Crystal record: ReNi2Zn (Pmmm)

ReNi2Zn was modelled from MnNi2Zn (Pmmm; itself made from PtZn by substitution) by replacing Mn by Re.

How was it computed?
Structure relaxed by PBE in the program VASP. Relaxed separately: the machine-learned potential PET-OMat-S.

Computing times, on virtual CPUs of a shared server
Method | k-points | One run
PBE (VASP) | 13×11×7 | not given
r2SCAN (Quantum ESPRESSO) | 13×11×7 | 6 min on 8 CPUs
PET-OMat-S | n/a | under 1 s on 1 CPU
One run is the wall time to compute the 4-atom cell from scratch, at fixed geometry with those k-points, plus any analysis of its bands, orbitals and charges, which differs between methods.

The cell's proportions changed by 24% as it relaxed. The density of states is a broadened average over interpolated bands, and can be 20% or more from the value at the Fermi level itself. The properties listed below are for a state with no moment on Ni. The Fermi velocity is from interpolated bands, which at times puts it 10 to 20% too low.

Where are the atoms?
The crystal is orthorhombic (Pmmm). Its primitive cell in fractional coordinates:
a, b, c = 2.596, 3.7, 5.251 Å; α, β, γ = 90°, 90°, 90°
Re 0.5 0.5 0.5
Ni 0 0 0.7399
Ni 0 0 0.2601
Zn 0.5 0.5 0

What is known of its stability?
At 0 K, PBE finds no imaginary vibration at the zone centre.

What does the calculation predict?
Property | PBE | PET-OMat-S
Formation energy (eV/atom) | −0.009 | −0.011
Volume per atom (Å³) | 12.61 | 12.57
Bulk modulus (GPa) | 198 | 197
Density of states at E_F (states/eV per atom) | 0.81 | n/a
Shear modulus (GPa) | 76 | 73
Debye temperature from elasticity (K) | 358 | 351
Highest phonon at Γ (cm⁻¹) | 244 | 254
Mean Fermi velocity (10⁵ m/s) | 2.6 | n/a

It has no band gap in PBE, and the states at the Fermi level are mainly Ni d and Re d.